Tetragonal MgAg2GeSe4 from first principles

The starting structure is a calculated one from the Alexandria database (agm004785346).

Our DFT code relaxed the cell in HSE06, with our DFT code's soft PAW datasets, plane waves to 420 eV, Gaussian smearing of 0.02 eV, and energies, forces and stresses corrected to twice the k-points along each axis by r2SCAN's change. A copy was also relaxed with r2SCAN (our DFT code) and the machine-learned potential PET-MAD-S 1.6.

Computing times, on virtual CPUs of a shared AMD EPYC server
Method | k-points | One run
HSE06 (our DFT code) | 3×3×3 | 2 min on 1 CPU
r2SCAN (our DFT code) | 6×6×6 | 1.7 min on 1 CPU
r2SCAN+D3(BJ)-ATM (our DFT code) | 6×6×6 | 2.1 min on 2 CPUs
B1WC (VASP) | 3×3×3 | not given
PET-MAD-S 1.6 | n/a | under 1 s on 1 CPU
One run is the wall time to compute the 8-atom cell from scratch, at fixed geometry with those k-points, plus any analysis of its bands, orbitals and charges, which differs between methods. Semilocal runs correct the energies, forces and stresses of HSE06 (our DFT code) and B1WC (VASP) for a coarse k-mesh, and a single run's time leaves them out.

The HSE06 k-mesh is coarse, which can put its gap about 0.05 eV off.

The crystal is tetragonal (I-4). Its primitive cell in fractional coordinates:
a, b, c = 7.133, 7.133, 7.133 Å; α, β, γ = 129.87°, 129.87°, 73.61°
Mg 0.5 0.5 0
Ge 0.75 0.25 0.5
Se 0.4083 0.8983 0.0456
Se 0.1017 0.1474 0.5101
Se 0.8526 0.3627 0.9544
Se 0.6373 0.5917 0.4899
Ag 0 0 0
Ag 0.25 0.75 0.5

Band gap (eV): HSE06 gives 1.60, r2SCAN gives 1.00
Formation energy (eV/atom): HSE06 gives −0.576, r2SCAN gives −0.550, PET-MAD-S 1.6 gives −0.548
Volume per atom (Å³): HSE06 gives 26.07, r2SCAN gives 25.84, PET-MAD-S 1.6 gives 25.80
Bulk modulus (GPa): PET-MAD-S 1.6 gives 47
Harmonic-mean electron mass (m_e): r2SCAN gives 0.136
Harmonic-mean hole mass (m_e): r2SCAN gives 0.38

In HSE06 the gap is direct. Local-orbital LDA in the program CP2K disagrees on the band gap, giving 0.34 eV. LDA in the program VASP disagrees on the band gap, giving 0.38 eV.

At 0 K, HSE06 finds no imaginary vibration at the zone centre.